Relaxed structures: HfSn3Se6S2

Biaxial strain was applied to a sheet of HfSn3Se6S2 in its plane. Positive strain is tensile. Only the atoms relaxed in the strained cells.

A sheet of HfSn3Se6S2, relaxed in r2SCAN (VASP):
12
Lattice="7.5812 0 0 -3.7906 6.543 0 0 0 16.1747" pbc="T T F"
Se 1.895 1.093 6.512
Se -0.004 4.361 6.494
Se 3.795 4.361 6.494
S 5.686 1.135 6.685
Sn 0 0 8.087
Sn 3.791 0 8.087
Hf -1.895 3.271 8.087
Sn 1.895 3.271 8.087
S -1.895 5.408 9.49
Se -0.004 2.182 9.68
Se 3.795 2.182 9.68
Se 1.895 5.45 9.663

A sheet of HfSn3Se6S2, -1.5% biaxial strain in its plane, relaxed in PBEsol (Quantum ESPRESSO):
12
Lattice="7.401 0 0 -3.7005 6.3931 0 0 0 16.1747" pbc="T T F"
Se 1.85 1.07 6.477
Se -0.013 4.253 6.45
Se 3.714 4.253 6.45
S 5.551 1.108 6.641
Sn 0 0 8.087
Sn 3.701 0 8.087
Hf -1.85 3.197 8.087
Sn 1.85 3.197 8.087
S -1.85 5.285 9.533
Se -0.013 2.14 9.725
Se 3.714 2.14 9.725
Se 1.85 5.323 9.698

A sheet of HfSn3Se6S2, -1.5% biaxial strain in its plane, relaxed in r2SCAN (VASP):
12
Lattice="7.467 0 0 -3.7335 6.4452 0 0 0 16.1747" pbc="T T F"
Se 1.867 1.078 6.493
Se -0.007 4.294 6.472
Se 3.74 4.294 6.472
S 5.6 1.114 6.661
Sn 0 0 8.087
Sn 3.733 0 8.087
Hf -1.867 3.223 8.087
Sn 1.867 3.223 8.087
S -1.867 5.331 9.514
Se -0.007 2.152 9.703
Se 3.74 2.152 9.703
Se 1.867 5.367 9.682

A sheet of HfSn3Se6S2, -0.75% biaxial strain in its plane, relaxed in PBEsol (Quantum ESPRESSO):
12
Lattice="7.4574 0 0 -3.7287 6.4418 0 0 0 16.1747" pbc="T T F"
Se 1.864 1.078 6.487
Se -0.012 4.287 6.462
Se 3.741 4.287 6.462
S 5.593 1.119 6.653
Sn 0 0 8.087
Sn 3.729 0 8.087
Hf -1.864 3.221 8.087
Sn 1.864 3.221 8.087
S -1.864 5.323 9.522
Se -0.012 2.155 9.713
Se 3.741 2.155 9.713
Se 1.864 5.364 9.688

A sheet of HfSn3Se6S2, -0.75% biaxial strain in its plane, relaxed in r2SCAN (VASP):
12
Lattice="7.5238 0 0 -3.7619 6.4943 0 0 0 16.1747" pbc="T T F"
Se 1.881 1.086 6.502
Se -0.006 4.327 6.483
Se 3.768 4.327 6.483
S 5.643 1.125 6.673
Sn 0 0 8.087
Sn 3.762 0 8.087
Hf -1.881 3.247 8.087
Sn 1.881 3.247 8.087
S -1.881 5.37 9.502
Se -0.006 2.167 9.692
Se 3.768 2.167 9.692
Se 1.881 5.409 9.672

A sheet of HfSn3Se6S2, +0.75% biaxial strain in its plane, relaxed in PBEsol (Quantum ESPRESSO):
12
Lattice="7.5701 0 0 -3.785 6.5392 0 0 0 16.1747" pbc="T T F"
Se 1.893 1.093 6.507
Se -0.009 4.355 6.485
Se 3.794 4.355 6.485
S 5.678 1.141 6.678
Sn 0 0 8.087
Sn 3.785 0 8.087
Hf -1.893 3.27 8.087
Sn 1.893 3.27 8.087
S -1.893 5.398 9.497
Se -0.009 2.185 9.69
Se 3.794 2.185 9.69
Se 1.893 5.446 9.667

A sheet of HfSn3Se6S2, +0.75% biaxial strain in its plane, relaxed in r2SCAN (VASP):
12
Lattice="7.6375 0 0 -3.8188 6.5924 0 0 0 16.1747" pbc="T T F"
Se 1.909 1.1 6.521
Se -0.003 4.395 6.506
Se 3.822 4.395 6.506
S 5.728 1.146 6.698
Sn 0 0 8.087
Sn 3.819 0 8.087
Hf -1.909 3.296 8.087
Sn 1.909 3.296 8.087
S -1.909 5.446 9.477
Se -0.003 2.198 9.669
Se 3.822 2.198 9.669
Se 1.909 5.492 9.653

A sheet of HfSn3Se6S2, +1.5% biaxial strain in its plane, relaxed in PBEsol (Quantum ESPRESSO):
12
Lattice="7.6264 0 0 -3.8132 6.5879 0 0 0 16.1747" pbc="T T F"
Se 1.907 1.1 6.518
Se -0.008 4.389 6.497
Se 3.821 4.389 6.497
S 5.72 1.152 6.691
Sn 0 0 8.087
Sn 3.813 0 8.087
Hf -1.907 3.294 8.087
Sn 1.907 3.294 8.087
S -1.907 5.436 9.484
Se -0.008 2.199 9.678
Se 3.821 2.199 9.678
Se 1.907 5.488 9.657

A sheet of HfSn3Se6S2, +1.5% biaxial strain in its plane, relaxed in r2SCAN (VASP):
12
Lattice="7.6944 0 0 -3.8472 6.6415 0 0 0 16.1747" pbc="T T F"
Se 1.924 1.108 6.531
Se -0.002 4.428 6.517
Se 3.849 4.428 6.517
S 5.771 1.157 6.71
Sn 0 0 8.087
Sn 3.847 0 8.087
Hf -1.924 3.321 8.087
Sn 1.924 3.321 8.087
S -1.924 5.484 9.465
Se 1.924 5.534 9.644
Se -0.002 2.213 9.657
Se 3.849 2.213 9.657
